Relaxed structures: Ga4AlN2P3

The outermost plane of P on both faces of a (11-20) film of Ga4AlN2P3 was replaced by As or Sb. The film has 40 atoms in its cell. They relaxed, at the in-plane lattice that an earlier step gave it.

A (11-20) film of Ga4AlN2P3, about 7 Å thick (on the ordered crystal's own axes), relaxed in PBEsol:
40
Lattice="14.8981 -0.0001 0 -0.8633 6.154 0 0 0 18.3822" pbc="T T F"
P 7.725 2.015 6.046
P 10.754 4.62 5.996
P 1.752 3.311 6.068
Ga 8.564 4.086 6.665
Al 12.221 0.557 6.798
Ga 2.428 5.37 6.821
N 13.924 1.145 6.99
N 4.195 5.962 6.957
Ga 5.653 1.614 7.07
Ga -0.344 2.936 7.086
Ga 8.664 1.321 8.103
Ga 2.767 2.572 8.1
Al 11.643 3.888 8.086
Ga 14.681 0.029 8.349
P 10.956 1.681 8.337
N 4.712 2.803 8.299
N 13.525 4.115 8.277
Ga 4.995 4.851 8.295
P 7.322 5.214 8.271
P 2.094 0.374 8.381
Ga 14.249 3.106 10.033
P 1.662 3.451 10.002
P 10.524 4.757 10.045
N 13.956 1.038 10.105
Ga 5.427 1.774 10.087
P 7.754 2.137 10.111
N 4.28 5.88 10.083
Al 12.074 0.811 10.296
Ga 8.232 4.398 10.28
Ga 2.335 5.649 10.283
Ga 5.221 4.691 11.312
Ga -0.775 6.013 11.296
N 4.627 2.885 11.426
N 13.492 4.222 11.392
Ga 2.86 2.293 11.562
Al 11.789 3.634 11.584
Ga 8.995 1.009 11.717
P 2.184 0.234 12.315
P 7.293 5.092 12.336
P 11.185 1.543 12.386

A (11-20) film of Ga4AlN2P3, about 7 Å thick (on the ordered crystal's own axes), relaxed in r2SCAN:
40
Lattice="14.8981 -0.0001 0 -0.8633 6.154 0 0 0 18.3822" pbc="T T F"
P 7.718 2.019 6.05
P 10.754 4.628 6.009
P 1.746 3.318 6.072
Ga 8.557 4.093 6.641
Al 12.229 0.566 6.775
Ga 2.433 5.376 6.8
N 13.922 1.146 6.984
N 4.194 5.963 6.958
Ga 5.643 1.616 7.057
Ga -0.357 2.938 7.07
Ga 8.67 1.313 8.101
Ga 2.763 2.568 8.103
Al 11.643 3.882 8.093
Ga 14.689 0.032 8.337
P 10.964 1.673 8.319
N 4.708 2.799 8.294
N 13.521 4.109 8.277
Ga 5.002 4.847 8.283
P 7.329 5.207 8.266
P 2.099 0.369 8.367
Ga 14.257 3.109 10.045
P 1.667 3.446 10.016
N 13.953 1.033 10.105
Ga 5.434 1.77 10.099
P 7.76 2.13 10.116
P 10.533 4.75 10.063
N 4.277 5.876 10.088
Al 12.075 0.805 10.289
Ga 8.239 4.39 10.281
Ga 2.331 5.645 10.279
Ga 5.211 4.693 11.325
Ga -0.789 6.015 11.312
N 4.626 2.886 11.424
N 13.49 4.223 11.398
Ga 2.865 2.299 11.582
Al 11.797 3.643 11.608
Ga 8.989 1.016 11.742
P 2.177 0.241 12.311
P 7.287 5.096 12.332
P 11.186 1.551 12.374

A (11-20) film of Ga4AlN2P3, about 7 Å thick (on the ordered crystal's own axes), with As for the outermost P, relaxed in PBEsol:
40
Lattice="14.8981 -0.0001 0 -0.8633 6.154 0 0 0 19.3896" pbc="T T F"
As 7.721 1.97 6.405
As 1.761 3.28 6.427
As 10.789 4.611 6.359
Ga 8.532 4.111 7.128
Al 12.233 0.59 7.294
Ga 2.431 5.381 7.311
N 13.934 1.155 7.502
N 4.197 5.952 7.467
Ga 5.624 1.607 7.563
Ga -0.368 2.952 7.577
Ga 8.667 1.317 8.598
Ga 2.77 2.566 8.6
Al 11.647 3.901 8.592
P 10.956 1.69 8.847
N 4.714 2.796 8.811
N 13.527 4.125 8.789
Ga 4.992 4.847 8.809
P 7.323 5.207 8.786
Ga 14.682 0.039 8.861
P 2.097 0.366 8.895
Ga 14.251 3.116 10.529
P 1.665 3.443 10.494
P 10.524 4.767 10.542
N 13.958 1.048 10.6
Ga 5.424 1.77 10.581
P 7.755 2.13 10.603
N 4.283 5.873 10.578
Al 12.078 0.824 10.797
Ga 8.235 4.394 10.791
Ga 2.338 5.643 10.79
Ga 5.193 4.684 11.827
Ga -0.799 6.029 11.813
N 4.629 2.875 11.923
N 13.503 4.232 11.888
Ga 2.863 2.304 12.078
Al 11.801 3.667 12.096
Ga 8.963 1.034 12.261
As 2.192 0.203 12.963
As 11.22 1.534 13.031
As 7.289 5.047 12.984

A (11-20) film of Ga4AlN2P3, about 7 Å thick (on the ordered crystal's own axes), with As for the outermost P, relaxed in r2SCAN:
40
Lattice="14.8981 -0.0001 0 -0.8633 6.154 0 0 0 19.3896" pbc="T T F"
As 7.713 1.975 6.41
As 1.756 3.286 6.432
As 10.79 4.619 6.372
Ga 8.525 4.118 7.101
Al 12.241 0.598 7.27
Ga 2.437 5.387 7.289
N 13.932 1.157 7.497
Ga 5.613 1.61 7.55
N 4.195 5.954 7.47
Ga -0.381 2.954 7.561
Ga 8.673 1.309 8.6
Ga 2.767 2.562 8.606
Al 11.648 3.894 8.602
P 10.965 1.682 8.829
N 4.711 2.792 8.807
N 13.523 4.118 8.789
Ga 4.998 4.845 8.798
P 7.329 5.2 8.778
Ga 14.69 0.043 8.85
P 2.102 0.361 8.88
Ga 14.258 3.12 10.539
P 1.67 3.438 10.51
N 13.955 1.041 10.6
Ga 5.43 1.768 10.591
P 7.761 2.123 10.611
P 10.533 4.759 10.561
N 4.279 5.869 10.582
Al 12.079 0.817 10.787
Ga 8.242 4.386 10.789
Ga 2.335 5.639 10.784
Ga 5.182 4.687 11.84
Ga -0.812 6.031 11.829
N 4.627 2.877 11.92
N 13.5 4.234 11.892
Ga 2.869 2.31 12.101
Al 11.81 3.675 12.12
Ga 8.956 1.041 12.289
As 2.187 0.209 12.958
As 11.222 1.542 13.018
As 7.282 5.052 12.979

A (11-20) film of Ga4AlN2P3, about 7 Å thick (on the ordered crystal's own axes), with Sb for the outermost P, relaxed in PBEsol:
40
Lattice="14.8981 -0.0001 0 -0.8633 6.154 0 0 0 19.3896" pbc="T T F"
Sb 7.706 1.883 6.134
Sb 1.776 3.229 6.148
Sb 10.846 4.609 6.083
Ga 8.461 4.163 7.045
Al 12.262 0.669 7.277
Ga 2.434 5.401 7.293
N 13.964 1.184 7.524
Ga 5.568 1.586 7.54
Ga -0.41 2.993 7.544
N 4.201 5.924 7.487
Ga 8.676 1.3 8.579
Ga 2.778 2.546 8.58
Al 11.655 3.924 8.591
N 4.72 2.775 8.822
N 13.53 4.147 8.8
Ga 4.989 4.829 8.83
P 7.327 5.184 8.805
Ga 14.685 0.062 8.883
P 2.103 0.348 8.923
P 10.958 1.707 8.862
Ga 14.253 3.139 10.507
P 1.672 3.425 10.466
P 10.526 4.784 10.528
N 13.961 1.07 10.589
Ga 5.42 1.752 10.56
P 7.758 2.107 10.585
N 4.288 5.852 10.568
Al 12.086 0.847 10.798
Ga 8.245 4.377 10.811
Ga 2.346 5.623 10.809
Ga 5.137 4.663 11.849
Ga -0.842 6.07 11.845
N 4.632 2.847 11.902
N 13.533 4.261 11.866
Ga 2.866 2.324 12.096
Al 11.831 3.746 12.112
Ga 8.893 1.086 12.345
Sb 2.208 0.152 13.242
Sb 11.278 1.532 13.306
Sb 7.274 4.96 13.256

A (11-20) film of Ga4AlN2P3, about 7 Å thick (on the ordered crystal's own axes), with Sb for the outermost P, relaxed in r2SCAN:
40
Lattice="14.8981 -0.0001 0 -0.8633 6.154 0 0 0 19.3896" pbc="T T F"
Sb 7.691 1.89 6.128
Sb 1.768 3.239 6.141
Sb 10.854 4.616 6.084
Ga 8.454 4.172 7.013
Al 12.275 0.677 7.252
Ga 2.442 5.409 7.269
N 13.963 1.188 7.525
Ga 5.555 1.588 7.528
Ga 14.475 2.996 7.529
N 4.198 5.927 7.495
Ga 8.681 1.289 8.581
Ga 2.775 2.542 8.587
Al 11.658 3.914 8.603
P 10.967 1.696 8.841
N 4.715 2.769 8.819
N 13.527 4.139 8.801
Ga 4.993 4.827 8.824
P 7.332 5.175 8.796
Ga 14.693 0.066 8.875
P 2.109 0.341 8.907
Ga 14.261 3.143 10.514
P 1.677 3.418 10.482
P 10.535 4.773 10.549
N 13.959 1.062 10.589
Ga 5.425 1.75 10.566
P 7.764 2.098 10.594
N 4.284 5.846 10.571
Al 12.089 0.837 10.786
Ga 8.25 4.366 10.809
Ga 2.343 5.619 10.803
N 4.63 2.85 11.895
N 13.531 4.265 11.865
Ga 5.124 4.665 11.862
Ga 14.044 6.073 11.861
Ga 2.873 2.332 12.12
Al 11.844 3.754 12.137
Ga 8.886 1.095 12.377
Sb 2.2 0.162 13.249
Sb 11.285 1.539 13.305
Sb 7.259 4.967 13.262
